W2TiC2Si (Cm)

This crystal was derived from W2MoC2Si (Cm; itself made from WC by substitution) by replacing Mo by Ti.

How was it computed?
The DFT code relaxed the cell in PBEsol, with the DFT code's soft PAW datasets, plane waves to 420 eV, Gaussian smearing of 0.1 eV.

Computing times, on virtual CPUs of a shared AMD EPYC server
Method | k-points | One run
PBEsol | 13×13×6 | 82 s on 1 CPU
r2SCAN+D3(BJ) | 13×13×6 | 72 s on 1 CPU
HSE06 | 11×11×5 | 58 s on 4 CPUs
HSEsol+SOC | 11×11×5 | 2.6 min on 16 CPUs
One run is the wall time to compute the 6-atom cell from scratch, at fixed geometry with those k-points, plus any analysis of its bands, orbitals and charges, which differs between methods.

The cell's proportions changed by 27% as it relaxed. A machine-learned potential finds that this structure, once disturbed, distorts and gains at least 44 meV per atom. The formation energy's elemental references include diamond-cubic C. The plasma energy is the unscreened one, from the bands' slopes on the Fermi surface, which was sampled on a fine grid of its own, and not on the k-mesh. It is not the plasmon's energy, which is shifted by transitions between bands. Among metals that have been measured, Drude fits to optical data mostly come within 10% of such values for simple and noble metals. They are up to about 40% lower for transition metals and their compounds, and lower still for strongly correlated ones. The mean over directions is a root mean square. Spin-orbit coupling can matter with W: in tests on metals with 5d elements, it lowered the plasma energy by 5% typically and 17% at most. The product ρλ of resistivity and mean free path follows from the Fermi surface alone, which was sampled on a fine grid of its own, and not on the k-mesh. It assumes one mean free path λ for all electrons, and gives neither ρ nor λ by itself. The smaller it is, the less resistivity a thin film's or wire's surfaces add. As a guide to real films it is rough: among metals that have been measured, fits to resistivity against thickness match it for some, and are larger for most, at times tenfold. The mean over directions is a harmonic one. Spin-orbit coupling can matter with W: in tests on W and Pt, it raised ρλ by 10 to 25%.

What does the calculation predict?
Property | PBEsol
Formation energy (eV/atom) | −0.064
Volume per atom (Å³) | 11.97
Drude plasma energy (mean over directions), in eV | 1.54
Resistivity times mean free path, ρλ (mean over directions), in 10⁻¹⁶ Ω m² | 50.2

It has no band gap in PBEsol, and the states at the Fermi level are mainly Ti d and W d. It has none in HSE06 or HSEsol+SOC either.

What is known of its stability?
At 0 K, PBEsol finds almost no stiffness against one strain.

Where are the atoms?
The crystal is monoclinic (Cm). Its primitive cell in extended XYZ format, in Å:
6
Lattice="3.7471 -1.4318 0.401 3.7471 1.4318 0.401 -0.6833 0 6.6175" pbc="T T T"
C 0.511 0 2.781
C 2.404 0 4.876
Si 4.911 0 1.514
Ti 6.462 0 6.861
W 2.671 0 2.684
W 4.608 0 4.779